Relaxed structures: Sc3AlN4

One point defect at a time was put into Sc3AlN4: Sc vacancy (site 1 of 2); Al-on-Sc antisite (site 1 of 2); Sc vacancy (site 2 of 2). The perfect cell has 32 atoms. Its lattice was held, and the atoms relaxed.

A neutral Sc vacancy (site 1 of 2) in Sc3AlN4 (C2/m), 32-atom cell, spin-polarized, relaxed in PBE (VASP):
{"group": "P-1", "cell": {"a": 6.978, "b": 7.03, "c": 8.247, "alpha": 90.34, "beta": 114.74, "gamma": 107.54}, "sites": [["Al", "2i", 0.2422, 0.8767, 0.3675], ["Al", "2i", 0.2475, 0.3626, 0.8808], ["N", "2i", 0.0584, 0.7067, 0.1118], ["N", "2i", 0.0591, 0.2214, 0.6063], ["N", "2i", 0.1839, 0.6603, 0.7822], ["N", "2i", 0.2002, 0.1532, 0.3009], ["N", "2i", 0.3107, 0.5949, 0.4668], ["N", "2i", 0.3296, 0.1094, 0.9635], ["N", "2i", 0.4369, 0.5256, 0.1439], ["N", "2i", 0.4454, 0.0312, 0.6489], ["Sc", "1g", 0, 0.5, 0.5], ["Sc", "2i", 0.1227, 0.9445, 0.6929], ["Sc", "2i", 0.124, 0.4216, 0.1814], ["Sc", "2i", 0.3602, 0.8171, 0.0629], ["Sc", "2i", 0.3795, 0.3138, 0.5701], ["Sc", "2i", 0.4943, 0.2439, 0.2463]]}

A neutral Al-on-Sc antisite (site 1 of 2) in Sc3AlN4 (C2/m), 32-atom cell, relaxed in PBE (VASP):
{"group": "P-1", "cell": {"a": 6.978, "b": 7.03, "c": 8.247, "alpha": 90.34, "beta": 114.74, "gamma": 107.54}, "sites": [["Al", "1a", 0, 0, 0], ["Al", "2i", 0.2471, 0.8761, 0.3721], ["Al", "2i", 0.2488, 0.3709, 0.8759], ["N", "2i", 0.0566, 0.7305, 0.1012], ["N", "2i", 0.0591, 0.2196, 0.6032], ["N", "2i", 0.1826, 0.1467, 0.2749], ["N", "2i", 0.1876, 0.6518, 0.7855], ["N", "2i", 0.3034, 0.097, 0.967], ["N", "2i", 0.3114, 0.5974, 0.4647], ["N", "2i", 0.4405, 0.0298, 0.6463], ["N", "2i", 0.4414, 0.5317, 0.1471], ["Sc", "1g", 0, 0.5, 0.5], ["Sc", "2i", 0.1243, 0.9397, 0.688], ["Sc", "2i", 0.1247, 0.4365, 0.1841], ["Sc", "2i", 0.3732, 0.8132, 0.0643], ["Sc", "2i", 0.3745, 0.3102, 0.5631], ["Sc", "2i", 0.4979, 0.2491, 0.2485]]}

A neutral Sc vacancy (site 2 of 2) in Sc3AlN4 (C2/m), 32-atom cell, spin-polarized, relaxed in PBE (VASP):
31
Lattice="-5.1718 -4.6848 -0.0199 -4.2519 1.5616 -5.3757 6.0917 -1.5616 -5.336" pbc="T T T"
N 0.403 -1.534 -10.077
Sc -1.01 -3.151 -9.286
N -2.536 -4.692 -8.725
N -2.458 -1.557 -8.658
Al -3.75 -3.169 -8.001
Al 1.44 -1.495 -7.949
N 0.164 -3.025 -7.479
N 0.055 -0.001 -7.389
Sc -6.597 -3.124 -6.742
Sc -1.428 -1.613 -6.709
N -2.935 -3.04 -6.063
N -2.833 0.003 -6.073
N 2.25 -1.634 -6.041
Sc 0.866 -6.22 -5.428
Sc -4.2 -4.685 -5.412
Sc 0.861 -3.178 -5.39
Sc -4.276 -1.53 -5.36
N -0.484 -1.59 -4.669
N -5.666 -3.114 -4.646
N -0.398 -4.699 -4.47
Sc -1.905 -3.149 -4.049
Sc 3.264 -1.549 -4.039
Sc -1.914 0.038 -3.954
N -3.34 -4.696 -3.355
N -3.363 -1.541 -3.328
Al -4.779 -3.114 -2.69
Al 0.466 -1.603 -2.695
N -0.733 -0.103 -2.138
N -0.888 -3.109 -2.04
Sc -2.367 -1.51 -1.379
N -3.793 -3.132 -0.754
